Relaxed structures: CdZn5S6

Superlattices of CdZn5S6 and CdZn5Se6 were built with (0001) interfaces. Each has n planes of S and then n of Se, and n was varied. Each stands free: its atoms and lattice relaxed, so the two kinds of layer share one in-plane lattice. The two pure crystals are given unstrained, in the same structure.

CdZn5S6 (R3), relaxed in r2SCAN (VASP):
{"group": "R3", "cell": {"a": 6.693, "c": 18.979}, "sites": [["Cd", "3a", 0, 0, 0.1651], ["S", "3a", 0, 0, 0.2977], ["S", "3a", 0, 0, 0.6224], ["S", "3a", 0, 0, 0.9609], ["S", "9b", 0.0243, 0.6876, 0.4563], ["Zn", "3a", 0, 0, 0.4986], ["Zn", "3a", 0, 0, 0.8368], ["Zn", "9b", 0.0057, 0.668, 0.3332]]}

CdZn5Se3S3 (R3), 1 + 1 superlattice, relaxed in PBEsol (GPAW):
{"group": "R3", "cell": {"a": 6.805, "c": 19.392}, "sites": [["Cd", "3a", 0, 0, 0.1693], ["S", "3a", 0, 0, 0.2979], ["S", "3a", 0, 0, 0.623], ["S", "3a", 0, 0, 0.9609], ["Se", "9b", 0.0217, 0.685, 0.4555], ["Zn", "3a", 0, 0, 0.5029], ["Zn", "3a", 0, 0, 0.8408], ["Zn", "9b", 0.0044, 0.6674, 0.3295]]}

CdZn5Se3S3 (R3), 2 + 2 superlattice, relaxed in r2SCAN (VASP):
{"group": "R3", "cell": {"a": 6.86, "c": 38.938}, "sites": [["Cd", "3a", 0, 0, 0.0796], ["Cd", "3a", 0, 0, 0.5858], ["S", "3a", 0, 0, 0.3132], ["S", "3a", 0, 0, 0.6506], ["S", "3a", 0, 0, 0.9823], ["S", "9b", 0.0031, 0.3565, 0.0602], ["Se", "3a", 0, 0, 0.1469], ["Se", "3a", 0, 0, 0.4784], ["Se", "3a", 0, 0, 0.8092], ["Se", "9b", 0.0034, 0.3567, 0.5628], ["Zn", "3a", 0, 0, 0.2531], ["Zn", "3a", 0, 0, 0.4146], ["Zn", "3a", 0, 0, 0.7456], ["Zn", "3a", 0, 0, 0.922], ["Zn", "9b", 0.0022, 0.3299, 0.3334], ["Zn", "9b", 0.0053, 0.3385, 0.4998]]}

CdZn5Se3S3 (R3), 2 + 2 superlattice, relaxed in PBEsol (GPAW):
{"group": "R3", "cell": {"a": 6.813, "c": 38.704}, "sites": [["Cd", "3a", 0, 0, 0.414], ["Cd", "3a", 0, 0, 0.9203], ["S", "3a", 0, 0, 0.0176], ["S", "3a", 0, 0, 0.3495], ["S", "3a", 0, 0, 0.6868], ["S", "9b", 0.0215, 0.3363, 0.2731], ["Se", "3a", 0, 0, 0.1909], ["Se", "3a", 0, 0, 0.5218], ["Se", "3a", 0, 0, 0.8532], ["Se", "9b", 0.0223, 0.337, 0.7705], ["Zn", "3a", 0, 0, 0.0778], ["Zn", "3a", 0, 0, 0.2545], ["Zn", "3a", 0, 0, 0.5855], ["Zn", "3a", 0, 0, 0.7469], ["Zn", "9b", 0.0007, 0.3284, 0.1668], ["Zn", "9b", 0.0053, 0.3369, 0.3333]]}

CdZn5Se6 (R3), relaxed in r2SCAN (VASP):
{"group": "R3", "cell": {"a": 7.024, "c": 19.959}, "sites": [["Cd", "3a", 0, 0, 0.1656], ["Se", "3a", 0, 0, 0.2973], ["Se", "3a", 0, 0, 0.6223], ["Se", "3a", 0, 0, 0.9607], ["Se", "9b", 0.0222, 0.6854, 0.4564], ["Zn", "3a", 0, 0, 0.4983], ["Zn", "3a", 0, 0, 0.8368], ["Zn", "9b", 0.0053, 0.6676, 0.3333]]}

CdZn5Se6 (R3), relaxed in PBEsol (GPAW):
{"group": "R3", "cell": {"a": 6.978, "c": 19.832}, "sites": [["Cd", "3a", 0, 0, 0.1658], ["Se", "3a", 0, 0, 0.2971], ["Se", "3a", 0, 0, 0.6224], ["Se", "3a", 0, 0, 0.9606], ["Se", "9b", 0.0208, 0.6842, 0.4564], ["Zn", "3a", 0, 0, 0.4986], ["Zn", "3a", 0, 0, 0.8367], ["Zn", "9b", 0.0048, 0.6671, 0.3332]]}
